Relaxed structures: Ti2Pd

In Ti2Pd, one Pd atom in 9 was replaced by Rh or Re. All runs used one cell of 27 atoms, in which the atoms and the lattice relaxed.

Rh substituting for Pd in Ti2Pd (I4/mmm), 1 in 9, relaxed in r2SCAN:
{"group": "I4/mmm", "cell": {"a": 9.297, "c": 9.898}, "sites": [["Pd", "8h", 0.167, 0.167, 0.5], ["Pd", "8i", 0, 0.3322, 0], ["Rh", "2a", 0, 0, 0], ["Ti", "4e", 0, 0, 0.3353], ["Ti", "16m", 0.1653, 0.1653, 0.1632], ["Ti", "16n", 0, 0.3335, 0.3358]]}

Rh substituting for Pd in Ti2Pd (I4/mmm), 1 in 9, relaxed in PBEsol:
{"group": "I4/mmm", "cell": {"a": 9.255, "c": 9.752}, "sites": [["Pd", "8h", 0.1674, 0.1674, 0.5], ["Pd", "8i", 0, 0.3315, 0], ["Rh", "2a", 0, 0, 0], ["Ti", "4e", 0, 0, 0.3359], ["Ti", "16m", 0.1652, 0.1652, 0.1638], ["Ti", "16n", 0, 0.3337, 0.3359]]}

Rh substituting for Pd in Ti2Pd (I4/mmm), 1 in 9, relaxed in HSE06:
{"group": "I4/mmm", "cell": {"a": 9.209, "c": 10.041}, "sites": [["Pd", "8h", 0.1662, 0.1662, 0.5], ["Pd", "8i", 0, 0.333, 0], ["Rh", "2a", 0, 0, 0], ["Ti", "4e", 0, 0, 0.3336], ["Ti", "16m", 0.1654, 0.1654, 0.1632], ["Ti", "16n", 0, 0.3333, 0.3349]]}

Re substituting for Pd in Ti2Pd (I4/mmm), 1 in 9, relaxed in r2SCAN:
{"group": "I4/mmm", "cell": {"a": 9.289, "c": 9.925}, "sites": [["Pd", "8h", 0.1655, 0.1655, 0.5], ["Pd", "8i", 0, 0.338, 0], ["Re", "2a", 0, 0, 0], ["Ti", "4e", 0, 0, 0.3334], ["Ti", "16m", 0.1646, 0.1646, 0.1612], ["Ti", "16n", 0, 0.3328, 0.3353]]}

Re substituting for Pd in Ti2Pd (I4/mmm), 1 in 9, relaxed in PBEsol:
{"group": "I4/mmm", "cell": {"a": 9.244, "c": 9.778}, "sites": [["Pd", "8h", 0.1663, 0.1663, 0.5], ["Pd", "8i", 0, 0.3369, 0], ["Re", "2a", 0, 0, 0], ["Ti", "4e", 0, 0, 0.334], ["Ti", "16m", 0.1647, 0.1647, 0.1619], ["Ti", "16n", 0, 0.333, 0.3352]]}

Re substituting for Pd in Ti2Pd (I4/mmm), 1 in 9, relaxed in HSE06:
{"group": "I4/mmm", "cell": {"a": 9.2, "c": 10.067}, "sites": [["Pd", "8h", 0.1645, 0.1645, 0.5], ["Pd", "8i", 0, 0.3389, 0], ["Re", "2a", 0, 0, 0], ["Ti", "4e", 0, 0, 0.3313], ["Ti", "16m", 0.1645, 0.1645, 0.1615], ["Ti", "16n", 0, 0.3327, 0.3345]]}
